Relaxed structures: FeCo3Ni12

In FeCo3Ni12, every Co atom was replaced by Pd or Pt. Each began in the structure of FeCo3Ni12, and the atoms and the lattice relaxed within its symmetry.

FeCo3Ni12 (P4/mmm), spin-polarized, relaxed in PBEsol (VASP):
{"group": "P4/mmm", "cell": {"a": 3.466, "c": 13.895}, "sites": [["Co", "1b", 0, 0, 0.5], ["Co", "2g", 0, 0, 0.2514], ["Fe", "1a", 0, 0, 0], ["Ni", "1c", 0.5, 0.5, 0], ["Ni", "1d", 0.5, 0.5, 0.5], ["Ni", "2h", 0.5, 0.5, 0.2507], ["Ni", "4i", 0, 0.5, 0.126], ["Ni", "4i", 0, 0.5, 0.3754]]}

FePt3Ni12 (P4/mmm), held on the lattice of FeCo3Ni12, spin-polarized, relaxed in PBEsol (VASP):
{"group": "P4/mmm", "cell": {"a": 3.466, "c": 13.895}, "sites": [["Fe", "1a", 0, 0, 0], ["Ni", "1c", 0.5, 0.5, 0], ["Ni", "1d", 0.5, 0.5, 0.5], ["Ni", "2h", 0.5, 0.5, 0.2441], ["Ni", "4i", 0, 0.5, 0.1169], ["Ni", "4i", 0, 0.5, 0.3727], ["Pt", "1b", 0, 0, 0.5], ["Pt", "2g", 0, 0, 0.2459]]}
